Relaxed structures: TaWZr2S8

In TaWZr2S8, every Ta atom was replaced by Nb, Mo or Re. Each began in the structure of TaWZr2S8, and the atoms and the lattice relaxed within its symmetry.

NbWZr2S8 (P3m1), relaxed in rVV10:
{"group": "P3m1", "cell": {"a": 3.442, "c": 24.655}, "sites": [["Nb", "1a", 0, 0, 0.8768], ["S", "1a", 0, 0, 0.0619], ["S", "1a", 0, 0, 0.1845], ["S", "1a", 0, 0, 0.5613], ["S", "1a", 0, 0, 0.693], ["S", "1c", "2/3", "1/3", 0.3066], ["S", "1c", "2/3", "1/3", 0.4384], ["S", "1c", "2/3", "1/3", 0.8142], ["S", "1c", "2/3", "1/3", 0.9401], ["W", "1c", "2/3", "1/3", 0.1232], ["Zr", "1a", 0, 0, 0.3728], ["Zr", "1c", "2/3", "1/3", 0.6273]]}

NbWZr2S8 (P3m1), relaxed in HSE06+D3(BJ):
{"group": "P3m1", "cell": {"a": 3.35, "c": 23.766}, "sites": [["Nb", "1a", 0, 0, 0.8767], ["S", "1a", 0, 0, 0.0606], ["S", "1a", 0, 0, 0.1856], ["S", "1a", 0, 0, 0.5599], ["S", "1a", 0, 0, 0.6949], ["S", "1c", "2/3", "1/3", 0.305], ["S", "1c", "2/3", "1/3", 0.4399], ["S", "1c", "2/3", "1/3", 0.8128], ["S", "1c", "2/3", "1/3", 0.9412], ["W", "1c", "2/3", "1/3", 0.1231], ["Zr", "1a", 0, 0, 0.3727], ["Zr", "1c", "2/3", "1/3", 0.6276]]}

MoWZr2S8 (P3m1), relaxed in r2SCAN+D3(BJ):
{"group": "P3m1", "cell": {"a": 3.357, "c": 24.671}, "sites": [["Mo", "1a", 0, 0, 0.8773], ["S", "1a", 0, 0, 0.0615], ["S", "1a", 0, 0, 0.1831], ["S", "1a", 0, 0, 0.5622], ["S", "1a", 0, 0, 0.6935], ["S", "1c", "2/3", "1/3", 0.3068], ["S", "1c", "2/3", "1/3", 0.4381], ["S", "1c", "2/3", "1/3", 0.8166], ["S", "1c", "2/3", "1/3", 0.938], ["W", "1c", "2/3", "1/3", 0.1223], ["Zr", "1a", 0, 0, 0.3726], ["Zr", "1c", "2/3", "1/3", 0.6278]]}

MoWZr2S8 (P3m1), relaxed in rVV10:
{"group": "P3m1", "cell": {"a": 3.401, "c": 24.715}, "sites": [["Mo", "1a", 0, 0, 0.8772], ["S", "1a", 0, 0, 0.0609], ["S", "1a", 0, 0, 0.1842], ["S", "1a", 0, 0, 0.5616], ["S", "1a", 0, 0, 0.694], ["S", "1c", "2/3", "1/3", 0.3063], ["S", "1c", "2/3", "1/3", 0.4387], ["S", "1c", "2/3", "1/3", 0.8156], ["S", "1c", "2/3", "1/3", 0.9387], ["W", "1c", "2/3", "1/3", 0.1225], ["Zr", "1a", 0, 0, 0.3727], ["Zr", "1c", "2/3", "1/3", 0.6276]]}

MoWZr2S8 (P3m1), relaxed in HSE06+D3(BJ):
{"group": "P3m1", "cell": {"a": 3.306, "c": 23.837}, "sites": [["Mo", "1a", 0, 0, 0.8774], ["S", "1a", 0, 0, 0.0595], ["S", "1a", 0, 0, 0.1853], ["S", "1a", 0, 0, 0.5599], ["S", "1a", 0, 0, 0.6957], ["S", "1c", "2/3", "1/3", 0.3046], ["S", "1c", "2/3", "1/3", 0.4403], ["S", "1c", "2/3", "1/3", 0.8148], ["S", "1c", "2/3", "1/3", 0.9399], ["W", "1c", "2/3", "1/3", 0.1224], ["Zr", "1a", 0, 0, 0.3725], ["Zr", "1c", "2/3", "1/3", 0.6277]]}

ReWZr2S8 (P3m1), unstable to distortion according to a learned potential, relaxed in rVV10:
{"group": "P3m1", "cell": {"a": 3.422, "c": 24.421}, "sites": [["Re", "1a", 0, 0, 0.8764], ["S", "1a", 0, 0, 0.0586], ["S", "1a", 0, 0, 0.1831], ["S", "1a", 0, 0, 0.5633], ["S", "1a", 0, 0, 0.6969], ["S", "1c", "2/3", "1/3", 0.3062], ["S", "1c", "2/3", "1/3", 0.4397], ["S", "1c", "2/3", "1/3", 0.8172], ["S", "1c", "2/3", "1/3", 0.9353], ["W", "1c", "2/3", "1/3", 0.1208], ["Zr", "1a", 0, 0, 0.3732], ["Zr", "1c", "2/3", "1/3", 0.6295]]}

ReWZr2S8 (P3m1), unstable to distortion according to a learned potential, relaxed in HSE06+D3(BJ):
{"group": "P3m1", "cell": {"a": 3.332, "c": 23.549}, "sites": [["Re", "1a", 0, 0, 0.8767], ["S", "1a", 0, 0, 0.0574], ["S", "1a", 0, 0, 0.1842], ["S", "1a", 0, 0, 0.5615], ["S", "1a", 0, 0, 0.6982], ["S", "1c", "2/3", "1/3", 0.3046], ["S", "1c", "2/3", "1/3", 0.4413], ["S", "1c", "2/3", "1/3", 0.8168], ["S", "1c", "2/3", "1/3", 0.9363], ["W", "1c", "2/3", "1/3", 0.1207], ["Zr", "1a", 0, 0, 0.3731], ["Zr", "1c", "2/3", "1/3", 0.6293]]}
